Crystal record: CoRu2NiSi4 (Pm)

CoRu2NiSi4 was built from CoPt2NiSi4 (Pm; itself made from NiSi by substitution) by replacing Pt by Ru.

We optimised the atoms and lattice with plane-wave PBE in Quantum ESPRESSO, keeping the symmetry. We then ran MS2 (VASP) on the result. For comparison we relaxed it with the machine-learned potential MACE-MPA-0.

Computing times, on virtual CPUs of a shared server
Method | k-points | One run
PBE (Quantum ESPRESSO) | 7×11×6 | 2.9 min on 16 CPUs
MS2 (VASP) | 7×11×6 | not given
MACE-MPA-0 | n/a | under 1 s on 1 CPU
One run is the wall time to compute the 8-atom cell from scratch, at fixed geometry with those k-points, plus any analysis of its bands, orbitals and charges, which differs between methods.

The cell's proportions changed by 23% as it relaxed. The density of states is a broadened average over interpolated bands, and can be 20% or more from the value at the Fermi level itself. The spins were started parallel, and another order may lie lower.

The crystal is monoclinic (Pm). Its primitive cell in POSCAR format:
CoRu2NiSi4
1.0
5.5219 0 0.0069
0 2.984 0
0.0063 0 6.2503
Si Co Ni Ru
4 1 1 2
Direct
0.8083 0.5 0.5497
0.1944 0 0.4458
0.3187 0.5 0.9426
0.6803 0 0.0643
0.4938 0.5 0.2988
0.5054 0 0.6999
0.0044 0 0.8013
0.9946 0.5 0.1976

At 0 K, MACE-MPA-0 finds no imaginary vibration in a supercell of 32 atoms.

Formation energy (eV/atom): PBE gives −0.532, MACE-MPA-0 gives −0.546
Spin moment per atom (μB): PBE gives 0.04, MS2 gives 0.04
Volume per atom (Å³): PBE gives 12.87, MACE-MPA-0 gives 12.89
Bulk modulus (GPa): MACE-MPA-0 gives 182
Density of states at E_F (states/eV per atom): PBE gives 0.32, MS2 gives 0.20

It has no band gap in PBE, and the states at the Fermi level are mainly Ru d and Co d.